Relaxed structures: Rb2MnHgCl6

Films of Rb2MnHgCl6 were cut with (10-10) or (11-20) faces. Each has the bulk's composition, and bare surfaces. The in-plane lattice was held at the bulk's, and all atoms relaxed.

Rb2MnHgCl6 (R-3), spin-polarized, not the ground state, relaxed in PBEsol:
{"group": "R-3", "cell": {"a": 7.243, "c": 17.417}, "sites": [["Cl", "18f", 0.0138, 0.4641, 0.2475], ["Hg", "3a", 0, 0, 0], ["Mn", "3b", 0, 0, 0.5], ["Rb", "6c", 0, 0, 0.2505]]}

The (10-10) surface of Rb2MnHgCl6 (R-3), 8.4 Å film, spin-polarized, not the ground state, relaxed in HSE06:
40
Lattice="7.3585 0 0 0 17.759 0 0 0 20.9133" pbc="T T F"
Cl 2.256 7.959 6.577
Cl 4.557 16.664 6.602
Rb 3.663 2.025 6.993
Cl 5.578 4.881 7.138
Rb 3.401 11.097 7.116
Cl 1.634 13.986 7.186
Cl 0.418 1.637 7.338
Hg 3.763 6.343 7.342
Cl 6.75 10.474 7.366
Mn 3.503 15.118 7.95
Cl 1.983 4.537 8.596
Rb 7.086 16.469 8.738
Cl 5.002 13.523 8.87
Rb 0.205 7.398 9.31
Mn 0.185 2.893 9.353
Hg 7.165 11.627 9.426
Cl 5.306 1.549 9.735
Cl 4.326 7.288 9.947
Cl 2.165 10.177 9.931
Cl 2.849 16.224 10.064
Cl 0.83 13.375 10.85
Cl 1.514 1.663 10.982
Cl 6.712 4.552 10.966
Cl 5.732 10.29 11.178
Hg 3.873 0.212 11.487
Rb 3.474 4.441 11.603
Mn 3.494 8.947 11.56
Cl 6.036 16.075 12.044
Rb 3.952 13.129 12.175
Cl 1.697 7.303 12.317
Mn 0.177 14.48 12.963
Cl 4.288 1.366 13.548
Hg 7.275 5.496 13.571
Cl 3.261 10.203 13.576
Cl 2.046 15.612 13.727
Rb 0.278 0.742 13.797
Cl 5.46 6.959 13.775
Rb 0.016 9.815 13.92
Cl 1.423 3.88 14.336
Cl 6.48 12.935 14.311

The (10-10) surface of Rb2MnHgCl6 (R-3), 8.4 Å film, spin-polarized, not the ground state, relaxed in PBEsol:
40
Lattice="7.2434 0 0 0 17.4169 0 0 0 20.9133" pbc="T T F"
Cl 2.312 7.763 6.642
Cl 4.427 16.285 6.689
Rb 3.548 1.923 7.228
Cl 6.781 10.207 7.317
Rb 3.468 10.767 7.296
Cl 0.281 1.631 7.355
Cl 5.564 4.621 7.352
Cl 1.601 13.572 7.353
Hg 3.76 6.12 7.476
Mn 3.42 14.763 8.019
Cl 1.908 4.433 8.636
Rb 6.934 16.169 8.833
Cl 4.984 13.258 8.87
Mn 0.082 2.859 9.326
Rb 0.246 7.301 9.304
Hg 7.157 11.476 9.321
Cl 5.251 1.487 9.887
Cl 4.287 7.13 9.991
Cl 2.141 9.989 10.073
Cl 2.785 15.84 10.052
Cl 1.481 1.623 10.841
Cl 6.578 4.481 10.922
Cl 0.837 13.188 10.862
Cl 5.614 10.124 11.027
Hg 3.708 0.135 11.592
Rb 3.376 4.311 11.609
Mn 3.54 8.753 11.588
Cl 5.881 15.77 12.043
Rb 3.931 12.859 12.08
Cl 1.714 7.178 12.278
Mn 0.202 14.265 12.895
Hg 7.105 5.491 13.438
Rb 0.154 0.844 13.617
Cl 4.084 1.404 13.596
Cl 5.301 6.99 13.561
Cl 3.341 9.98 13.558
Cl 2.02 15.456 13.56
Rb 0.074 9.688 13.686
Cl 6.438 12.743 14.224
Cl 1.31 3.848 14.271

The (10-10) surface of Rb2MnHgCl6 (R-3), 8.4 Å film, spin-polarized, not the ground state, relaxed in r2SCAN:
40
Lattice="7.3232 0 0 0 17.641 0 0 0 20.9133" pbc="T T F"
Cl 2.325 7.83 6.602
Cl 4.467 16.456 6.613
Rb 3.568 1.909 7.175
Cl 0.26 1.615 7.312
Cl 5.605 4.674 7.317
Cl 6.881 10.326 7.316
Rb 3.535 10.849 7.276
Cl 1.594 13.686 7.346
Hg 3.8 6.184 7.406
Mn 3.452 14.914 7.964
Cl 1.921 4.481 8.588
Rb 6.986 16.384 8.828
Cl 5.046 13.408 8.856
Mn 0.052 2.895 9.3
Rb 0.25 7.397 9.327
Hg 7.284 11.642 9.294
Cl 5.256 1.529 9.896
Cl 4.314 7.22 9.948
Cl 2.821 16.068 10.01
Cl 2.187 10.143 10.086
Cl 1.475 1.618 10.828
Cl 0.84 13.334 10.903
Cl 6.671 4.54 10.965
Cl 5.729 10.231 11.018
Hg 3.701 0.118 11.62
Rb 3.412 4.364 11.587
Mn 3.61 8.866 11.613
Rb 3.998 13.017 12.085
Cl 5.939 15.994 12.057
Cl 1.741 7.28 12.325
Mn 0.21 14.488 12.949
Hg 7.185 5.577 13.508
Rb 0.127 0.912 13.638
Cl 4.103 1.435 13.597
Cl 5.38 7.087 13.596
Cl 3.402 10.146 13.601
Cl 2.068 15.716 13.567
Rb 0.093 9.852 13.738
Cl 1.337 3.931 14.311
Cl 6.518 12.945 14.301

The (11-20) surface of Rb2MnHgCl6 (R-3), 10.9 Å film, spin-polarized, not the ground state, relaxed in HSE06:
30
Lattice="7.2864 0.0127 0 -0.163 10.3544 0 0 0 23.7053" pbc="T T F"
Cl 6.338 10.183 6.424
Cl 1.661 5.106 6.464
Cl 3.389 1.955 7.034
Mn 4.549 0.014 7.711
Hg 3.529 4.848 7.809
Rb 0.342 2.353 8.041
Rb 0.285 7.707 8.008
Cl 3.575 8.161 8.064
Cl 5.564 4.857 8.942
Cl 5.28 0.729 9.897
Cl 1.715 0.2 10.23
Cl 1.915 4.922 10.384
Cl 7.03 7.479 11.224
Rb 3.578 7.924 11.458
Hg 0 0 11.853
Mn -0.082 5.177 11.853
Rb 3.545 2.443 12.248
Cl 0.094 2.888 12.481
Cl 5.208 5.445 13.321
Cl 5.408 10.167 13.475
Cl 1.844 9.638 13.808
Cl 1.559 5.51 14.763
Cl 3.549 2.206 15.641
Rb 6.838 2.66 15.697
Rb 6.782 8.014 15.664
Hg 3.594 5.519 15.896
Mn 2.574 10.353 15.994
Cl 3.734 8.412 16.672
Cl 5.462 5.261 17.241
Cl 0.785 0.184 17.282

The (11-20) surface of Rb2MnHgCl6 (R-3), 10.9 Å film, spin-polarized, not the ground state, relaxed in PBEsol:
30
Lattice="7.155 0 0 -0.1779 10.1799 0 0 0 23.7053" pbc="T T F"
Cl 6.168 9.999 6.548
Cl 1.687 5.016 6.657
Cl 3.389 1.944 7.291
Mn 4.275 10.142 7.841
Hg 3.49 4.772 8.119
Cl 3.545 7.946 8.149
Rb 0.296 2.333 8.159
Rb 0.272 7.592 8.16
Cl 5.548 4.786 9.278
Cl 5.167 0.566 10.007
Cl 1.696 0.15 10.153
Cl 1.921 4.843 10.471
Cl 6.999 7.365 11.369
Rb 3.524 7.831 11.486
Hg 0 0 11.853
Mn -0.089 5.09 11.853
Rb 3.453 2.349 12.22
Cl -0.022 2.815 12.337
Cl 5.056 5.337 13.235
Cl 5.281 10.029 13.553
Cl 1.811 9.613 13.699
Cl 1.43 5.394 14.428
Rb 6.705 2.588 15.546
Rb 6.681 7.847 15.546
Cl 3.432 2.234 15.556
Hg 3.487 5.408 15.587
Mn 2.702 0.038 15.864
Cl 3.588 8.236 16.414
Cl 5.29 5.163 17.048
Cl 0.809 0.181 17.158

The (11-20) surface of Rb2MnHgCl6 (R-3), 10.9 Å film, spin-polarized, not the ground state, relaxed in r2SCAN:
30
Lattice="7.2426 0.0063 0 -0.1711 10.2983 0 0 0 23.7053" pbc="T T F"
Cl 6.307 10.152 6.507
Cl 1.698 5.107 6.601
Cl 3.434 1.99 7.231
Mn 4.359 10.286 7.777
Hg 3.541 4.884 8.019
Cl 3.624 8.052 8.107
Rb 0.328 2.391 8.163
Rb 0.289 7.7 8.161
Cl 5.584 4.861 9.212
Cl 5.24 0.594 9.987
Cl 1.708 0.129 10.144
Cl 1.945 4.962 10.434
Cl 7.029 7.471 11.398
Rb 3.57 7.916 11.499
Hg 0 0 11.853
Mn -0.086 5.149 11.853
Rb 3.501 2.389 12.206
Cl 0.042 2.834 12.307
Cl 5.127 5.343 13.271
Cl 5.363 10.175 13.561
Cl 1.831 9.71 13.719
Cl 1.488 5.443 14.493
Rb 6.783 2.604 15.544
Rb 6.744 7.913 15.542
Cl 3.447 2.253 15.598
Hg 3.53 5.421 15.686
Mn 2.712 0.019 15.928
Cl 3.638 8.315 16.474
Cl 5.373 5.197 17.104
Cl 0.765 0.153 17.199
